Gd3Ni6Si2 (Im-3m)

The starting structure is Materials Project mp-1192140.

VASP relaxed the atoms and the lattice in PBE+U, with PBE PAW potentials (Si, Ni_pv, Gd), a 520 eV cutoff, Gaussian smearing of 0.1 eV, U = 6 eV on Gd f and 4×4×4 k-points along the computed cell's own vectors. The spins are collinear and spin–orbit coupling is left out, so no moment has an orbital part. An atom's moment is the part within a sphere round it, so the atoms' moments needn't add up to the cell's. In a test, a search of spin orders like the one below ended with antiparallel spins for three in four known antiferromagnets, and with parallel ones for seven in eight ferromagnets.

Computing times, on virtual CPUs of a shared Intel Xeon server
Method | k-points | Work | Runs | Total CPU time
PBE+U (VASP) | 4×4×4 | 1 cell of 22 atoms, relaxed | 4 | 15 h
A total includes any relaxation, mostly from another method's geometry, and further runs for band edges, spin states, other properties or references, whose cells and meshes can differ.

The PBE+U formation energy is against the pure elements, each relaxed by the same method, and has no fitted corrections. In a test on known compounds, such values lay typically 0.05 eV per atom from measured enthalpies, and over 0.18 in one case of ten. It doesn't show whether the crystal is stable against other compounds.

The crystal is cubic (Im-3m). Its 22-atom cell in extended XYZ format, in Å:
22
Lattice="-4.4128 4.4128 4.4128 4.4128 -4.4128 4.4128 4.4128 4.4128 -4.4128" pbc="T T T"
Si 2.206 2.206 -2.206
Si 2.206 -2.206 2.206
Si -2.206 2.206 2.206
Si 2.206 2.206 2.206
Ni 2.912 2.912 0
Ni -1.501 4.413 1.501
Ni 4.413 -1.501 1.501
Ni -1.501 1.501 4.413
Ni 2.912 0 2.912
Ni 4.413 1.501 -1.501
Ni 1.501 -1.501 4.413
Ni 1.501 4.413 -1.501
Ni 0 2.912 2.912
Ni 1.501 1.501 4.413
Ni 1.501 4.413 1.501
Ni 4.413 1.501 1.501
Gd 0 0 6.302
Gd 0 2.524 0
Gd 2.524 0 0
Gd 0 0 2.524
Gd 0 6.302 0
Gd 6.302 0 0

Spin moments in μB, in the same order of atoms:
PBE+U: −0.02 −0.02 −0.02 −0.02 −0.06 −0.06 −0.06 −0.06 −0.06 −0.06 −0.06 −0.06 −0.06 −0.06 −0.06 −0.06 6.92 6.92 6.92 6.92 6.92 6.92

Net spin moment of the 22-atom cell: PBE+U gives 42.56 μB
Formation energy: PBE+U gives −0.589 eV/atom
Volume: PBE+U gives 15.62 Å³ per atom

In PBE+U the state given has parallel spins, and no gap or one of under 0.1 eV. Its spins started with sizes of 1.5 μB on Ni and 7 μB on Gd. The crystal was first relaxed from a start with the spin of Gd opposed to those of the 3d metals, and two other patterns of signs were then tried at that geometry. The first state is the one given. The nearest other had antiparallel spins that cancel, and lay within 1 meV per atom of Gd of it, above or below. So small a difference leaves the true order open. The relaxation kept the symmetry of the atoms and their starting spins. Any distortions of under 0.02 Å were then averaged out.